Relaxed structures: Ba5Al5Pb

In Ba5Al5Pb, one Al atom in 15 (3-fold site) was replaced by Zn, Ga or In. All runs used one cell of 33 atoms, in which the atoms and the lattice relaxed.

Ba5Al5Pb (P-6m2), relaxed in PBEsol (VASP) (doubtful: the k-mesh, or the interpolation on it, may be too coarse):
{"group": "P-6m2", "cell": {"a": 6.012, "c": 10.998}, "sites": [["Al", "2i", "2/3", "1/3", 0.3214], ["Al", "3k", 0.0245, 0.5122, 0.5], ["Ba", "1e", "2/3", "1/3", 0], ["Ba", "2g", 0, 0, 0.3289], ["Ba", "2h", "1/3", "2/3", 0.2032], ["Pb", "1a", 0, 0, 0]]}

Zn substituting for Al (3-fold site) in Ba5Al5Pb (P-6m2), 1 in 15, relaxed in r2SCAN (VASP) (doubtful: the cells may differ in a second way, such as a distortion that only some of them made, so their differences needn't come from the stated change):
{"group": "P31m", "cell": {"a": 10.621, "c": 11.13}, "sites": [["Al", "1a", 0, 0, 0.6467], ["Al", "2b", "1/3", "2/3", 0.3231], ["Al", "2b", "1/3", "2/3", 0.6771], ["Al", "3c", 0, 0.1994, 0.4976], ["Al", "6d", 0.1564, 0.4952, 0.5], ["Ba", "1a", 0, 0, 0.003], ["Ba", "2b", "1/3", "2/3", 0.9997], ["Ba", "3c", 0, 0.342, 0.7966], ["Ba", "3c", 0, 0.3457, 0.2033], ["Ba", "3c", 0, 0.6715, 0.6696], ["Ba", "3c", 0, 0.6736, 0.3295], ["Pb", "3c", 0, 0.6682, 0.0002], ["Zn", "1a", 0, 0, 0.3598]]}

Zn substituting for Al (3-fold site) in Ba5Al5Pb (P-6m2), 1 in 15, relaxed in PBEsol (VASP) (doubtful: the k-mesh, or the interpolation on it, may be too coarse):
{"group": "P31m", "cell": {"a": 10.426, "c": 10.944}, "sites": [["Al", "1a", 0, 0, 0.6762], ["Al", "2b", "1/3", "2/3", 0.3216], ["Al", "2b", "1/3", "2/3", 0.6781], ["Al", "3c", 0, 0.1798, 0.4987], ["Al", "6d", 0.1539, 0.4873, 0.4997], ["Ba", "1a", 0, 0, 0.004], ["Ba", "2b", "1/3", "2/3", 0.0002], ["Ba", "3c", 0, 0.3342, 0.2033], ["Ba", "3c", 0, 0.336, 0.7987], ["Ba", "3c", 0, 0.668, 0.3286], ["Ba", "3c", 0, 0.6681, 0.6691], ["Pb", "3c", 0, 0.6666, 0.9991], ["Zn", "1a", 0, 0, 0.329]]}

Ga substituting for Al (3-fold site) in Ba5Al5Pb (P-6m2), 1 in 15, relaxed in r2SCAN (VASP) (doubtful: the k-mesh, or the interpolation on it, may be too coarse):
{"group": "P31m", "cell": {"a": 10.553, "c": 11.172}, "sites": [["Al", "1a", 0, 0, 0.6786], ["Al", "2b", "1/3", "2/3", 0.3308], ["Al", "2b", "1/3", "2/3", 0.6681], ["Al", "3c", 0, 0.1729, 0.4996], ["Al", "6d", 0.1503, 0.4814, 0.4994], ["Ba", "1a", 0, 0, 0.0046], ["Ba", "2b", "1/3", "2/3", 0], ["Ba", "3c", 0, 0.3318, 0.7967], ["Ba", "3c", 0, 0.3318, 0.2046], ["Ba", "3c", 0, 0.6655, 0.671], ["Ba", "3c", 0, 0.6676, 0.3282], ["Ga", "1a", 0, 0, 0.323], ["Pb", "3c", 0, 0.6659, 0.9997]]}

Ga substituting for Al (3-fold site) in Ba5Al5Pb (P-6m2), 1 in 15, relaxed in PBEsol (VASP) (doubtful: the k-mesh, or the interpolation on it, may be too coarse):
{"group": "P31m", "cell": {"a": 10.391, "c": 10.995}, "sites": [["Al", "1a", 0, 0, 0.6825], ["Al", "2b", "1/3", "2/3", 0.3215], ["Al", "2b", "1/3", "2/3", 0.6773], ["Al", "3c", 0, 0.1745, 0.4997], ["Al", "6d", 0.1538, 0.4862, 0.4994], ["Ba", "1a", 0, 0, 0.0052], ["Ba", "2b", "1/3", "2/3", 0.9998], ["Ba", "3c", 0, 0.3318, 0.2041], ["Ba", "3c", 0, 0.3322, 0.7973], ["Ba", "3c", 0, 0.6659, 0.6709], ["Ba", "3c", 0, 0.6678, 0.3282], ["Ga", "1a", 0, 0, 0.32], ["Pb", "3c", 0, 0.6663, 0.9994]]}

In substituting for Al (3-fold site) in Ba5Al5Pb (P-6m2), 1 in 15, relaxed in r2SCAN (VASP) (doubtful: the k-mesh, or the interpolation on it, may be too coarse):
{"group": "P31m", "cell": {"a": 10.604, "c": 11.195}, "sites": [["Al", "1a", 0, 0, 0.6674], ["Al", "2b", "1/3", "2/3", 0.3281], ["Al", "2b", "1/3", "2/3", 0.673], ["Al", "3c", 0, 0.1874, 0.5026], ["Al", "6d", 0.1533, 0.4879, 0.5006], ["Ba", "1a", 0, 0, 0.9969], ["Ba", "2b", "1/3", "2/3", 0], ["Ba", "3c", 0, 0.3347, 0.7965], ["Ba", "3c", 0, 0.3356, 0.2032], ["Ba", "3c", 0, 0.6652, 0.3292], ["Ba", "3c", 0, 0.6673, 0.6714], ["In", "1a", 0, 0, 0.3216], ["Pb", "3c", 0, 0.6664, 0]]}

In substituting for Al (3-fold site) in Ba5Al5Pb (P-6m2), 1 in 15, relaxed in PBEsol (VASP) (doubtful: the k-mesh, or the interpolation on it, may be too coarse):
{"group": "P31m", "cell": {"a": 10.438, "c": 11.018}, "sites": [["Al", "1a", 0, 0, 0.676], ["Al", "2b", "1/3", "2/3", 0.3215], ["Al", "2b", "1/3", "2/3", 0.6794], ["Al", "3c", 0, 0.1833, 0.5025], ["Al", "6d", 0.1551, 0.4891, 0.5005], ["Ba", "1a", 0, 0, 0.9963], ["Ba", "2b", "1/3", "2/3", 0], ["Ba", "3c", 0, 0.3344, 0.7969], ["Ba", "3c", 0, 0.3358, 0.2027], ["Ba", "3c", 0, 0.665, 0.3294], ["Ba", "3c", 0, 0.667, 0.6713], ["In", "1a", 0, 0, 0.3138], ["Pb", "3c", 0, 0.6663, 0.0002]]}
